Relaxed structures: BaRh2Sb

In BaRh2Sb, every Sb atom was replaced by As or Sn. Each began in the structure of BaRh2Sb, and the atoms and the lattice relaxed within its symmetry.

BaRh2Sb (R-3m), relaxed in optB88-vdW (VASP):
{"group": "R-3m", "cell": {"a": 4.544, "c": 16.647}, "sites": [["Ba", "3a", 0, 0, 0], ["Rh", "6c", 0, 0, 0.1959], ["Sb", "3b", 0, 0, 0.5]]}

BaRh2Sb (R-3m), relaxed in SG4 (VASP):
{"group": "R-3m", "cell": {"a": 4.477, "c": 16.5}, "sites": [["Ba", "3a", 0, 0, 0], ["Rh", "6c", 0, 0, 0.1949], ["Sb", "3b", 0, 0, 0.5]]}

BaRh2As (R-3m), relaxed in PBEsol (our DFT code):
{"group": "R-3m", "cell": {"a": 4.242, "c": 16.55}, "sites": [["As", "3b", 0, 0, 0.5], ["Ba", "3a", 0, 0, 0], ["Rh", "6c", 0, 0, 0.1976]]}

BaRh2As (R-3m), relaxed in optB88-vdW (VASP):
{"group": "R-3m", "cell": {"a": 4.319, "c": 16.671}, "sites": [["As", "3b", 0, 0, 0.5], ["Ba", "3a", 0, 0, 0], ["Rh", "6c", 0, 0, 0.1975]]}

BaRh2As (R-3m), relaxed in SG4 (VASP):
{"group": "R-3m", "cell": {"a": 4.241, "c": 16.525}, "sites": [["As", "3b", 0, 0, 0.5], ["Ba", "3a", 0, 0, 0], ["Rh", "6c", 0, 0, 0.1976]]}

BaRh2As (R-3m), relaxed in r2SCAN+rVV10 (VASP):
{"group": "R-3m", "cell": {"a": 4.278, "c": 16.598}, "sites": [["As", "3b", 0, 0, 0.5], ["Ba", "3a", 0, 0, 0], ["Rh", "6c", 0, 0, 0.1965]]}

BaRh2As (R-3m), relaxed in HSE06 (our DFT code):
{"group": "R-3m", "cell": {"a": 4.288, "c": 16.559}, "sites": [["As", "3b", 0, 0, 0.5], ["Ba", "3a", 0, 0, 0], ["Rh", "6c", 0, 0, 0.1951]]}

BaRh2Sn (R-3m), relaxed in r2SCAN (our DFT code):
{"group": "R-3m", "cell": {"a": 4.567, "c": 16.778}, "sites": [["Ba", "3a", 0, 0, 0], ["Rh", "6c", 0, 0, 0.1892], ["Sn", "3b", 0, 0, 0.5]]}

BaRh2Sn (R-3m), relaxed in optB88-vdW (VASP):
{"group": "R-3m", "cell": {"a": 4.587, "c": 16.597}, "sites": [["Ba", "3a", 0, 0, 0], ["Rh", "6c", 0, 0, 0.1922], ["Sn", "3b", 0, 0, 0.5]]}

BaRh2Sn (R-3m), relaxed in SG4 (VASP):
{"group": "R-3m", "cell": {"a": 4.545, "c": 16.429}, "sites": [["Ba", "3a", 0, 0, 0], ["Rh", "6c", 0, 0, 0.1893], ["Sn", "3b", 0, 0, 0.5]]}

BaRh2Sn (R-3m), relaxed in r2SCAN+rVV10 (VASP):
{"group": "R-3m", "cell": {"a": 4.555, "c": 16.604}, "sites": [["Ba", "3a", 0, 0, 0], ["Rh", "6c", 0, 0, 0.1904], ["Sn", "3b", 0, 0, 0.5]]}

BaRh2As (R-3m), held on the lattice of BaRh2Sb, relaxed in r2SCAN (our DFT code):
{"group": "R-3m", "cell": {"a": 4.521, "c": 16.768}, "sites": [["As", "3b", 0, 0, 0.5], ["Ba", "3a", 0, 0, 0], ["Rh", "6c", 0, 0, 0.1891]]}

BaRh2As (R-3m), held on the lattice of BaRh2Sb, relaxed in PBEsol (our DFT code):
{"group": "R-3m", "cell": {"a": 4.48, "c": 16.508}, "sites": [["As", "3b", 0, 0, 0.5], ["Ba", "3a", 0, 0, 0], ["Rh", "6c", 0, 0, 0.19]]}

BaRh2As (R-3m), held on the lattice of BaRh2Sb, relaxed in optB88-vdW (VASP):
{"group": "R-3m", "cell": {"a": 4.544, "c": 16.648}, "sites": [["As", "3b", 0, 0, 0.5], ["Ba", "3a", 0, 0, 0], ["Rh", "6c", 0, 0, 0.1912]]}

BaRh2As (R-3m), held on the lattice of BaRh2Sb, relaxed in SG4 (VASP):
{"group": "R-3m", "cell": {"a": 4.477, "c": 16.497}, "sites": [["As", "3b", 0, 0, 0.5], ["Ba", "3a", 0, 0, 0], ["Rh", "6c", 0, 0, 0.1901]]}

BaRh2As (R-3m), held on the lattice of BaRh2Sb, relaxed in r2SCAN+rVV10 (VASP):
{"group": "R-3m", "cell": {"a": 4.505, "c": 16.624}, "sites": [["As", "3b", 0, 0, 0.5], ["Ba", "3a", 0, 0, 0], ["Rh", "6c", 0, 0, 0.1898]]}

BaRh2As (R-3m), held on the lattice of BaRh2Sb, relaxed in HSE06 (our DFT code):
{"group": "R-3m", "cell": {"a": 4.506, "c": 16.636}, "sites": [["As", "3b", 0, 0, 0.5], ["Ba", "3a", 0, 0, 0], ["Rh", "6c", 0, 0, 0.1897]]}
